Relaxed structures: InAl4Sb5

One point defect at a time was put into InAl4Sb5: Al vacancy (site 3 of 4); Al vacancy (site 4 of 4); Sb vacancy (site 3 of 5). The perfect cell has 30 atoms. Its lattice was held, and the atoms relaxed.

InAl4Sb5 (P1), relaxed in PBEsol (VASP):
30
Lattice="-6.6195 -3.8218 0.0005 -6.621 3.8243 0.0003 2.2081 -1.2742 -17.97" pbc="T T T"
Sb -6.617 -1.273 -15.334
Sb -2.204 -1.274 -15.334
Sb -4.411 2.549 -15.334
Al -4.411 -2.548 -14.477
Al -6.618 1.275 -14.477
Al -2.205 1.274 -14.477
Sb -4.413 -2.547 -11.823
Sb -6.621 1.277 -11.823
Sb -2.207 1.276 -11.823
In -8.827 0.002 -10.76
In -4.414 0.002 -10.76
In 0 0.001 -10.761
Sb -8.827 0.002 -7.95
Sb -4.413 0.002 -7.951
Sb 0 0.001 -7.951
Al -6.62 -1.273 -7.099
Al -2.206 -1.273 -7.1
Al -4.414 2.55 -7.1
Sb -6.619 -1.273 -4.428
Sb -2.206 -1.274 -4.428
Sb -4.413 2.549 -4.428
Al -4.413 -2.548 -3.566
Al -6.62 1.276 -3.566
Al -2.207 1.275 -3.566
Sb -4.414 -2.547 -0.896
Sb -6.621 1.276 -0.896
Sb -2.208 1.275 -0.896
Al -8.828 0.002 -0.035
Al -4.414 0.001 -0.035
Al -0.001 0 -0.035

A neutral Al vacancy (site 3 of 4) in InAl4Sb5 (P1), 30-atom cell, spin-polarized, relaxed in PBEsol (VASP):
29
Lattice="-6.6195 -3.8218 0.0005 -6.621 3.8243 0.0003 2.2081 -1.2742 -17.97" pbc="T T T"
Sb -6.61 -1.271 -15.351
Sb -2.201 -1.282 -15.351
Sb -11.03 -1.269 -15.335
Al -6.618 1.272 -14.453
Al -2.193 1.267 -14.46
Al -4.408 -2.542 -14.448
Sb -8.793 -2.55 -11.77
Sb -4.381 -2.56 -11.762
Sb -6.571 1.283 -11.768
In -6.578 -3.829 -10.563
In -8.783 0 -10.6
In -4.375 -0.003 -10.584
Sb -9.025 -0.136 -7.801
Sb -4.381 0.254 -7.776
Sb -6.393 -3.938 -7.742
Al -6.606 -1.258 -7.162
Al -2.2 -1.291 -7.162
Sb -4.47 2.555 -4.784
Sb -6.655 -1.263 -4.459
Sb -2.243 -1.276 -4.459
Al -4.453 -2.614 -3.684
Al -6.599 1.316 -3.67
Al -2.304 1.312 -3.703
Sb -4.432 -2.566 -0.965
Sb -6.622 1.29 -0.955
Sb -2.241 1.287 -0.978
Al -8.837 0.005 -0.09
Al -4.426 -0.005 -0.091
Al -0.025 0.01 -0.08

A neutral Al vacancy (site 4 of 4) in InAl4Sb5 (P1), 30-atom cell, spin-polarized, relaxed in PBEsol (VASP):
29
Lattice="-6.6195 -3.8218 0.0005 -6.621 3.8243 0.0003 2.2081 -1.2742 -17.97" pbc="T T T"
Al -6.613 -1.252 -17.916
Al -2.191 -1.282 -17.907
Al -4.428 2.535 -17.916
Sb -10.981 -1.261 -15.221
Sb -6.603 -1.323 -15.222
Sb -2.232 -1.258 -15.208
Al -4.404 -2.56 -14.191
Al -8.81 -2.547 -14.191
Sb -6.602 1.266 -13.852
Sb -4.438 -2.573 -11.533
Sb -8.816 -2.51 -11.532
In -4.903 0.284 -10.852
In -0.044 -0.603 -10.834
In -8.325 0.343 -10.834
Sb -8.819 0.016 -7.966
Sb -4.429 0.01 -7.975
Sb -0.008 -0.013 -7.967
Al -6.623 -1.264 -7.1
Al -2.208 -1.273 -7.088
Al -4.423 2.548 -7.101
Sb -11.025 -1.265 -4.39
Sb -6.622 -1.283 -4.39
Sb -2.218 -1.267 -4.372
Al -8.828 -2.542 -3.506
Al -4.418 -2.549 -3.506
Al -6.617 1.274 -3.538
Sb -4.421 -2.552 -0.802
Sb -8.826 -2.538 -0.802
Sb -6.608 1.269 -0.825

A neutral Sb vacancy (site 3 of 5) in InAl4Sb5 (P1), 30-atom cell, spin-polarized, relaxed in PBEsol (VASP):
29
Lattice="-6.6195 -3.8218 0.0005 -6.621 3.8243 0.0003 2.2081 -1.2742 -17.97" pbc="T T T"
Sb -6.572 -1.299 -15.357
Sb -2.198 -1.235 -15.361
Sb -4.442 2.525 -15.361
Al -4.349 -2.584 -14.439
Al -8.818 -2.49 -14.445
Al -6.665 1.242 -14.445
Sb -3.928 -2.827 -11.767
Sb -8.825 -2.007 -11.775
Sb -7.089 1.004 -11.775
In -4.412 -0.001 -11.125
In 0.003 -0.002 -11.125
Sb -4.425 0.018 -8.238
Sb -0.019 0.002 -8.238
In -8.832 0.005 -7.93
Al -6.537 -1.321 -7.283
Al -2.233 -1.162 -7.281
Al -4.524 2.515 -7.279
Sb -11.027 -1.262 -4.58
Sb -6.612 -1.277 -4.583
Sb -2.212 -1.283 -4.581
Al -8.823 -2.544 -3.686
Al -6.621 1.272 -3.687
Al -4.408 -2.55 -3.642
Sb -6.62 1.278 -0.997
Sb -2.208 1.274 -0.997
Sb -4.411 -2.549 -0.936
Al -8.806 -0.01 -0.079
Al -4.414 0.021 -0.082
Al -0.018 -0.01 -0.082
